NaFeBi2O6 (R3)

The starting structure is a calculated one from the Alexandria database (agm004951793).

HSE06: hybrid DFT (VASP), gave the structure
r2SCAN: meta-GGA DFT (VASP), relaxed for itself
PET-OMat-S: machine-learned potential, relaxed for itself
v2-sregTM: meta-GGA DFT (VASP), at the HSE06 geometry

Computing times, on virtual CPUs of a shared Intel Xeon server
Method | k-points | One run
HSE06 (VASP) | 3×3×3 | not given
r2SCAN (VASP) | 7×7×7 | not given
v2-sregTM (VASP) | 7×7×7 | not given
r2SCAN+rVV10 (VASP) | 7×7×7 | not given
PET-OMat-S | n/a | under 1 s on 1 CPU
PBEsol+DMFT (w2dynamics) | 8×8×8 | 7 min on 8 CPUs
One run is the wall time to compute the 10-atom cell from scratch, at fixed geometry with those k-points, plus any analysis of its bands, orbitals and charges, which differs between methods. Semilocal runs correct the energies, forces and stresses of HSE06 (VASP) for a coarse k-mesh, and a single run's time leaves them out. DMFT's k-points and times are for primitive cells, which can have fewer atoms, and one run covers its bands and all the iterations of its loop.

Spin-orbit coupling is left out of the properties listed below, though the crystal holds Bi. v2-sregTM is a simplified and regularised form of Tao and Mo's meta-GGA. v2-sregTM typically makes a semiconductor's gap 0.9 eV too narrow. The HSE06 k-mesh is coarse, which can put its gap about 0.05 eV off. The spins were started parallel, and another order may lie lower.

Property | HSE06 | r2SCAN | PET-OMat-S | v2-sregTM
Band gap (eV) | 1.50 | 0.54 | n/a | 0.31
Formation energy (eV/atom) | −1.273 | −1.380 | n/a | n/a
Spin moment per atom (μB) | 0.50 | 0.50 | n/a | 0.50
Volume per atom (Å³) | 13.46 | 13.46 | 14.06 | n/a
Bulk modulus (GPa) | n/a | n/a | 98 | n/a

Dynamical mean-field theory (PBEsol+DMFT in w2dynamics; U = 7.2 eV and J = 0.82 eV on Fe d; a static U of 8 eV on O p) describes the paramagnet at 600 K. Such results depend on U and J, and a gap is typically 0.6 eV off. The paramagnet is an insulator, whose states are 27% Fe d just below the gap and 1% just above. It has a gap of about 1.5 eV and unscreened d moments of up to 4.7 μB.

At 0 K, PET-OMat-S finds no imaginary vibration in a supercell of 80 atoms.

Trigonal, R3 (No. 146, hexagonal axes), with a = 5.497 Å, c = 15.432 Å
O 9b (0.0420, 0.3245, 0.1265), 9b (0.2942, 0.3604, 0.2765)
Na 3a (0, 0, 0.9993)
Fe 3a (0, 0, 0.5199)
Bi 3a (0, 0, 0.2125), 3a (0, 0, 0.7245)